Monoclinic Na2Ge2Se5 from first principles

Na2Ge2Se5 was derived from K2Ge2Se5 (P21/c) by replacing K by Na.

We optimised the atoms and lattice with plane-wave HSE06 in our DFT code, keeping the symmetry. For comparison we relaxed it with r2SCAN (our DFT code) and the machine-learned potential MACE-MPA-0.

Computing times, on virtual CPUs of a shared AMD EPYC server
Method | k-points | One run
HSE06 (our DFT code) | 2×2×1 | 81 s on 16 CPUs
r2SCAN (our DFT code) | 2×2×1 | 52 s on 16 CPUs
r2SCAN+rVV10 (our DFT code) | 2×2×1 | 30 s on 16 CPUs
MACE-MPA-0 | n/a | 1 s on 1 CPU
One run is the wall time to compute the 72-atom cell from scratch, at fixed geometry with those k-points, plus any analysis of its bands, orbitals and charges, which differs between methods.

An atom moved by 1.6 Å as the cell relaxed, so its bonds may not be those that it was built with.

Monoclinic, P21/c (No. 14), with a = 9.713 Å, b = 9.808 Å, c = 22.694 Å, β = 92.1°
Na 4e (0.019, 0.569, 0.3929), 4e (0.385, 0.192, 0.2513), 4e (0.620, 0.431, 0.1034), 4e (0.365, 0.145, 0.0051)
Ge 4e (0.196, 0.439, 0.1244), 4e (0.246, 0.785, 0.1988), 4e (0.237, 0.758, 0.0330), 4e (0.089, 0.200, 0.3803)
Se 4e (0.677, 0.148, 0.0512), 4e (0.005, 0.832, 0.2005), 4e (0.045, 0.964, 0.3731), 4e (0.006, 0.296, 0.4695), 4e (0.251, 0.212, 0.1267), 4e (0.292, 0.522, 0.0361), 4e (0.344, 0.875, 0.1124), 4e (0.322, 0.232, 0.3833), 4e (0.617, 0.389, 0.2311), 4e (0.703, 0.049, 0.2914)

At 0 K, PBEsol in our DFT code finds no imaginary vibration at the zone centre.

Property | HSE06 | r2SCAN | MACE-MPA-0
Band gap (eV) | 2.77 | 2.20 | n/a
Formation energy (eV/atom) | −0.675 | −0.695 | −0.600
Volume per atom (Å³) | 30.00 | 29.24 | 29.84
Bulk modulus (GPa) | n/a | n/a | 13

In HSE06 the gap is indirect. Local-orbital vdW-DF-C09 in the program SIESTA disagrees on the band gap, giving 1.34 eV.